Relaxed structures: In5GaSb6

Shear strain was applied to In5GaSb6 between [010] and [001]. The strain is the decrease of the right angle between them, in hundredths of a radian. Indices refer to the conventional cell of the ordered crystal (C2/m). On the cubic axes of the simpler crystal in which Ga and In aren't told apart, [001] is of the type <110> and [010] is of the type <100>. Only the atoms relaxed in the strained cells.

In5GaSb6 (C2/m), unstable to distortion according to a learned potential, relaxed in PBE (Quantum ESPRESSO):
{"group": "C2/m", "cell": {"a": 13.361, "b": 6.117, "c": 8.772, "beta": 109.42}, "sites": [["Ga", "2a", 0, 0, 0], ["In", "2c", 0, 0, 0.5], ["In", "4i", 0.1652, 0.5, 0.8338], ["In", "4i", 0.1714, 0.5, 0.3345], ["Sb", "2b", 0, 0.5, 0], ["Sb", "2d", 0, 0.5, 0.5], ["Sb", "4i", 0.1594, 0, 0.8409], ["Sb", "4i", 0.1624, 0, 0.3204]]}

In5GaSb6 (C2/m), +1.2% shear strain between [010] and [001], relaxed in r2SCAN (VASP):
{"group": "P-1", "cell": {"a": 6.073, "b": 7.312, "c": 8.623, "alpha": 106.89, "beta": 90.69, "gamma": 114.31}, "sites": [["Ga", "1a", 0, 0, 0], ["In", "1b", 0, 0, 0.5], ["In", "2i", 0.3297, 0.6588, 0.6662], ["In", "2i", 0.3343, 0.6689, 0.1657], ["Sb", "1d", 0.5, 0, 0], ["Sb", "1f", 0.5, 0, 0.5], ["Sb", "2i", 0.1595, 0.3187, 0.8405], ["Sb", "2i", 0.1629, 0.3261, 0.3216]]}

In5GaSb6 (C2/m), +1.2% shear strain between [010] and [001], relaxed in PBE (Quantum ESPRESSO):
{"group": "P-1", "cell": {"a": 6.117, "b": 7.336, "c": 8.773, "alpha": 107.33, "beta": 90.69, "gamma": 114.41}, "sites": [["Ga", "1a", 0, 0, 0], ["In", "1b", 0, 0, 0.5], ["In", "2i", 0.3289, 0.6572, 0.6655], ["In", "2i", 0.3345, 0.6695, 0.1662], ["Sb", "1d", 0.5, 0, 0], ["Sb", "1f", 0.5, 0, 0.5], ["Sb", "2i", 0.1597, 0.3189, 0.8409], ["Sb", "2i", 0.1622, 0.3248, 0.3203]]}

In5GaSb6 (C2/m), +2.4% shear strain between [010] and [001], relaxed in r2SCAN (VASP):
{"group": "P-1", "cell": {"a": 6.073, "b": 7.301, "c": 8.623, "alpha": 106.62, "beta": 91.38, "gamma": 114.13}, "sites": [["Ga", "1a", 0, 0, 0], ["In", "1b", 0, 0, 0.5], ["In", "2i", 0.3298, 0.6587, 0.6662], ["In", "2i", 0.3341, 0.6689, 0.1657], ["Sb", "1d", 0.5, 0, 0], ["Sb", "1f", 0.5, 0, 0.5], ["Sb", "2i", 0.1597, 0.3187, 0.8405], ["Sb", "2i", 0.1627, 0.326, 0.3216]]}

In5GaSb6 (C2/m), +2.4% shear strain between [010] and [001], relaxed in PBE (Quantum ESPRESSO):
{"group": "P-1", "cell": {"a": 6.117, "b": 7.325, "c": 8.773, "alpha": 107.06, "beta": 91.38, "gamma": 114.22}, "sites": [["Ga", "1a", 0, 0, 0], ["In", "1b", 0, 0, 0.5], ["In", "2i", 0.3293, 0.6571, 0.6655], ["In", "2i", 0.334, 0.6696, 0.1662], ["Sb", "1d", 0.5, 0, 0], ["Sb", "1f", 0.5, 0, 0.5], ["Sb", "2i", 0.1601, 0.3189, 0.841], ["Sb", "2i", 0.1619, 0.3246, 0.3202]]}

In5GaSb6 (C2/m), +3.6% shear strain between [010] and [001], relaxed in r2SCAN (VASP):
{"group": "P-1", "cell": {"a": 6.074, "b": 7.29, "c": 8.624, "alpha": 106.35, "beta": 92.06, "gamma": 113.94}, "sites": [["Ga", "1a", 0, 0, 0], ["In", "1b", 0, 0, 0.5], ["In", "2i", 0.3304, 0.6585, 0.6662], ["In", "2i", 0.3338, 0.6689, 0.1657], ["Sb", "1d", 0.5, 0, 0], ["Sb", "1f", 0.5, 0, 0.5], ["Sb", "2i", 0.1601, 0.3188, 0.8405], ["Sb", "2i", 0.1621, 0.3259, 0.3215]]}

In5GaSb6 (C2/m), +3.6% shear strain between [010] and [001], relaxed in PBE (Quantum ESPRESSO):
{"group": "P-1", "cell": {"a": 6.118, "b": 7.314, "c": 8.774, "alpha": 106.78, "beta": 92.06, "gamma": 114.04}, "sites": [["Ga", "1a", 0, 0, 0], ["In", "1b", 0, 0, 0.5], ["In", "2i", 0.3298, 0.657, 0.6655], ["In", "2i", 0.3334, 0.6696, 0.1662], ["Sb", "1d", 0.5, 0, 0], ["Sb", "1f", 0.5, 0, 0.5], ["Sb", "2i", 0.1608, 0.3189, 0.8411], ["Sb", "2i", 0.1614, 0.3245, 0.3201]]}
